Relaxed structures: Cu2ZnSiSeSTe2

In Cu2ZnSiSeSTe2, every Si atom was replaced by Ge or Sn. Each began in the structure of Cu2ZnSiSeSTe2, and the atoms and the lattice relaxed within its symmetry.

Cu2ZnSiSeSTe2 (Cm), relaxed in r2SCAN:
{"group": "Cm", "cell": {"a": 7.971, "b": 8.134, "c": 6.893, "beta": 124.96}, "sites": [["Cu", "4b", 0.2431, 0.2637, 0.9889], ["S", "2a", 0.3349, 0.5, 0.2042], ["Se", "2a", 0.3643, 0, 0.1923], ["Si", "2a", 0.2233, 0.5, 0.4308], ["Te", "4b", 0.3535, 0.2577, 0.7065], ["Zn", "2a", 0.2082, 0, 0.4298]]}

Cu2ZnSiSeSTe2 (Cm), relaxed in r2SCAN+D3(BJ)-ATM:
{"group": "Cm", "cell": {"a": 7.931, "b": 8.1, "c": 6.861, "beta": 124.96}, "sites": [["Cu", "4b", 0.2433, 0.2636, 0.9894], ["S", "2a", 0.3352, 0.5, 0.2039], ["Se", "2a", 0.3637, 0, 0.1919], ["Si", "2a", 0.2236, 0.5, 0.4313], ["Te", "4b", 0.3535, 0.2572, 0.7067], ["Zn", "2a", 0.2078, 0, 0.4287]]}

Cu2ZnSiSeSTe2 (Cm), relaxed in HISS:
{"group": "Cm", "cell": {"a": 7.931, "b": 8.151, "c": 6.914, "beta": 124.65}, "sites": [["Cu", "4b", 0.2428, 0.2632, 0.9884], ["S", "2a", 0.3356, 0.5, 0.2098], ["Se", "2a", 0.3687, 0, 0.1964], ["Si", "2a", 0.2229, 0.5, 0.4311], ["Te", "4b", 0.3505, 0.2598, 0.7007], ["Zn", "2a", 0.2101, 0, 0.4323]]}

Cu2ZnGeSeSTe2 (Cm), relaxed in PBEsol:
{"group": "Cm", "cell": {"a": 8.006, "b": 8.125, "c": 6.92, "beta": 125.08}, "sites": [["Cu", "4b", 0.2436, 0.2634, 0.9889], ["Ge", "2a", 0.2263, 0.5, 0.4377], ["S", "2a", 0.3408, 0.5, 0.1935], ["Se", "2a", 0.3496, 0, 0.1833], ["Te", "4b", 0.3582, 0.247, 0.7168], ["Zn", "2a", 0.2035, 0, 0.4219]]}

Cu2ZnGeSeSTe2 (Cm), relaxed in r2SCAN+D3(BJ)-ATM:
{"group": "Cm", "cell": {"a": 8.011, "b": 8.153, "c": 6.938, "beta": 125.02}, "sites": [["Cu", "4b", 0.2437, 0.2635, 0.9886], ["Ge", "2a", 0.2258, 0.5, 0.4376], ["S", "2a", 0.34, 0.5, 0.1966], ["Se", "2a", 0.3527, 0, 0.186], ["Te", "4b", 0.3569, 0.2488, 0.7136], ["Zn", "2a", 0.2044, 0, 0.4233]]}

Cu2ZnGeSeSTe2 (Cm), relaxed in HSE06:
{"group": "Cm", "cell": {"a": 8.046, "b": 8.243, "c": 7.003, "beta": 124.79}, "sites": [["Cu", "4b", 0.2566, 0.2365, 0.0116], ["Ge", "2a", 0.2748, 0, 0.5624], ["S", "2a", 0.161, 0, 0.7985], ["Se", "2a", 0.1424, 0.5, 0.8114], ["Te", "4b", 0.1455, 0.2484, 0.2912], ["Zn", "2a", 0.2937, 0.5, 0.5743]]}

Cu2ZnGeSeSTe2 (Cm), relaxed in HISS:
{"group": "Cm", "cell": {"a": 7.991, "b": 8.204, "c": 6.977, "beta": 124.66}, "sites": [["Cu", "4b", 0.2435, 0.2634, 0.9882], ["Ge", "2a", 0.2251, 0.5, 0.4373], ["S", "2a", 0.3394, 0.5, 0.2038], ["Se", "2a", 0.3592, 0, 0.1908], ["Te", "4b", 0.3534, 0.2521, 0.7065], ["Zn", "2a", 0.2064, 0, 0.4264]]}

Cu2ZnSnSeSTe2 (Cm), relaxed in r2SCAN+D3(BJ)-ATM:
{"group": "Cm", "cell": {"a": 8.158, "b": 8.293, "c": 7.092, "beta": 125.02}, "sites": [["Cu", "4b", 0.2561, 0.2362, 0.0131], ["S", "2a", 0.1506, 0, 0.8126], ["Se", "2a", 0.1659, 0.5, 0.822], ["Sn", "2a", 0.2747, 0, 0.561], ["Te", "4b", 0.1383, 0.2642, 0.2763], ["Zn", "2a", 0.296, 0.5, 0.5776]]}

Cu2ZnSnSeSTe2 (Cm), relaxed in HSE06:
{"group": "Cm", "cell": {"a": 8.193, "b": 8.387, "c": 7.155, "beta": 124.78}, "sites": [["Cu", "4b", 0.2437, 0.2638, 0.9866], ["S", "2a", 0.348, 0.5, 0.1929], ["Se", "2a", 0.3395, 0, 0.181], ["Sn", "2a", 0.2255, 0.5, 0.4406], ["Te", "4b", 0.3594, 0.2382, 0.7185], ["Zn", "2a", 0.2047, 0, 0.423]]}

Cu2ZnSnSeSTe2 (Cm), relaxed in HISS:
{"group": "Cm", "cell": {"a": 8.14, "b": 8.352, "c": 7.126, "beta": 124.69}, "sites": [["Cu", "4b", 0.2439, 0.2638, 0.9866], ["S", "2a", 0.3486, 0.5, 0.1954], ["Se", "2a", 0.3411, 0, 0.1833], ["Sn", "2a", 0.2253, 0.5, 0.4405], ["Te", "4b", 0.3582, 0.2388, 0.7159], ["Zn", "2a", 0.2048, 0, 0.4234]]}

Cu2ZnGeSeSTe2 (Cm), held on the lattice of Cu2ZnSiSeSTe2, relaxed in r2SCAN:
{"group": "Cm", "cell": {"a": 7.972, "b": 8.134, "c": 6.892, "beta": 124.97}, "sites": [["Cu", "4b", 0.256, 0.2366, 0.0107], ["Ge", "2a", 0.2742, 0, 0.562], ["S", "2a", 0.1601, 0, 0.8038], ["Se", "2a", 0.1477, 0.5, 0.8145], ["Te", "4b", 0.1429, 0.2516, 0.2865], ["Zn", "2a", 0.2962, 0.5, 0.5774]]}

Cu2ZnGeSeSTe2 (Cm), held on the lattice of Cu2ZnSiSeSTe2, relaxed in PBEsol:
{"group": "Cm", "cell": {"a": 7.92, "b": 8.075, "c": 6.835, "beta": 125.02}, "sites": [["Cu", "4b", 0.244, 0.2632, 0.9903], ["Ge", "2a", 0.2267, 0.5, 0.4386], ["S", "2a", 0.3407, 0.5, 0.1931], ["Se", "2a", 0.3493, 0, 0.1824], ["Te", "4b", 0.3581, 0.2464, 0.7164], ["Zn", "2a", 0.2029, 0, 0.4205]]}

Cu2ZnGeSeSTe2 (Cm), held on the lattice of Cu2ZnSiSeSTe2, relaxed in r2SCAN+D3(BJ)-ATM:
{"group": "Cm", "cell": {"a": 7.931, "b": 8.1, "c": 6.861, "beta": 124.96}, "sites": [["Cu", "4b", 0.2442, 0.2632, 0.9897], ["Ge", "2a", 0.226, 0.5, 0.4384], ["S", "2a", 0.3398, 0.5, 0.196], ["Se", "2a", 0.3521, 0, 0.1852], ["Te", "4b", 0.357, 0.2481, 0.7135], ["Zn", "2a", 0.2035, 0, 0.4218]]}

Cu2ZnGeSeSTe2 (Cm), held on the lattice of Cu2ZnSiSeSTe2, relaxed in HSE06:
{"group": "Cm", "cell": {"a": 7.978, "b": 8.187, "c": 6.934, "beta": 124.75}, "sites": [["Cu", "4b", 0.2437, 0.2633, 0.9893], ["Ge", "2a", 0.2256, 0.5, 0.4384], ["S", "2a", 0.3391, 0.5, 0.2006], ["Se", "2a", 0.3569, 0, 0.1877], ["Te", "4b", 0.3547, 0.2508, 0.7093], ["Zn", "2a", 0.2055, 0, 0.424]]}

Cu2ZnGeSeSTe2 (Cm), held on the lattice of Cu2ZnSiSeSTe2, relaxed in HISS:
{"group": "Cm", "cell": {"a": 7.931, "b": 8.151, "c": 6.914, "beta": 124.65}, "sites": [["Cu", "4b", 0.2438, 0.2633, 0.989], ["Ge", "2a", 0.2252, 0.5, 0.438], ["S", "2a", 0.3395, 0.5, 0.203], ["Se", "2a", 0.3583, 0, 0.1898], ["Te", "4b", 0.3538, 0.2514, 0.707], ["Zn", "2a", 0.2057, 0, 0.4249]]}
